Relaxed structures: In2AlP3

Films of In2AlP3 with (11-20) faces were cut to different thicknesses. Each has the bulk's composition, and bare surfaces. Indices refer to the conventional cell of the ordered crystal (P3m1). On the cubic axes of the simpler crystal in which Al and In aren't told apart, (11-20) is of the type {110}. The in-plane lattice was held at the bulk's, and all atoms relaxed.

The (11-20) surface of In2AlP3 (P3m1), 4.1 Å film, relaxed in PBE (GPAW):
12
Lattice="10.0575 0 0 0 7.1015 0 0 0 15.0505" pbc="T T F"
P 7.783 3.666 6.221
P 4.338 6.117 6.185
P 0.83 1.4 6.456
Al 9.882 3.384 7.227
In 6.653 5.731 7.161
In 3.201 1.006 7.268
In 3.201 4.557 7.783
Al 9.882 6.935 7.823
In 6.653 2.18 7.889
P 0.83 4.951 8.594
P 7.783 0.115 8.83
P 4.338 2.567 8.866

The (11-20) surface of In2AlP3 (P3m1), 6.2 Å film, relaxed in PBE (GPAW):
18
Lattice="10.0575 0 0 0 7.1015 0 0 0 17.101" pbc="T T F"
P 7.712 3.506 6.22
P 4.163 5.881 6.199
P 0.688 1.239 6.446
In 3.189 1.028 6.817
In 6.64 5.736 6.76
Al 9.915 3.379 6.981
P 7.746 0.113 8.55
Al 0.088 0.202 8.55
P 4.356 2.536 8.55
In 6.95 2.555 8.55
P 0.811 4.927 8.55
In 3.437 4.942 8.55
Al 9.915 3.379 10.12
In 3.189 1.028 10.284
In 6.64 5.736 10.341
P 0.688 1.239 10.655
P 7.712 3.506 10.881
P 4.163 5.881 10.902

The (11-20) surface of In2AlP3 (P3m1), 8.2 Å film, relaxed in PBE (GPAW):
24
Lattice="10.0575 0 0 0 7.1015 0 0 0 19.1515" pbc="T T F"
P 4.182 5.892 6.145
P 7.718 3.512 6.187
P 0.677 1.232 6.49
In 3.156 0.965 6.932
In 6.623 5.694 6.86
Al 9.869 3.342 7.098
In 6.853 2.466 8.379
In 3.38 4.856 8.374
Al 0.055 0.125 8.502
P 7.728 0.073 8.6
P 4.291 2.476 8.606
P 0.784 4.875 8.62
P 0.784 1.324 10.531
P 4.291 6.027 10.545
P 7.728 3.624 10.551
Al 0.055 3.676 10.649
In 3.38 1.306 10.777
In 6.853 6.016 10.772
Al 9.869 6.892 12.054
In 3.156 4.515 12.219
In 6.623 2.144 12.291
P 0.677 4.783 12.662
P 4.182 2.341 13.006
P 7.718 7.063 12.965
